Relaxed structures: BiTaSe4

Sheets with different numbers of (100) layers were taken from layered BiTaSe4, stacked as in the bulk. Indices refer to the conventional cell of the ordered crystal (Cm). Each sheet stands free in vacuum, and its atoms and in-plane lattice relaxed.

A sheet of BiTaSe4 (Cm), 1 layer, relaxed in PBE+D3(BJ) (VASP):
6
Lattice="6.8017 0 0 0 3.5857 0 0 0 16.4677" pbc="T T F"
Se 4.724 0 6.525
Se 0.851 1.793 6.495
Ta 5.739 1.793 8.126
Bi 2.363 0 8.325
Se 4.83 0 9.857
Se 0.765 1.793 9.975

A sheet of BiTaSe4 (Cm), 2 layers, relaxed in PBE+D3(BJ) (VASP):
12
Lattice="6.7969 0 0 0 3.5794 0 0 0 22.581" pbc="T T F"
Se 0.697 1.79 6.399
Se 4.736 0 6.506
Bi 2.288 0 8.07
Ta 5.656 1.79 8.221
Se 4.657 0 9.841
Se 0.767 1.79 9.875
Se 2.088 0 12.677
Se 5.899 1.79 12.698
Ta 0.152 0 14.247
Bi 3.567 1.79 14.57
Se 6.073 1.79 16.021
Se 1.953 0 16.163
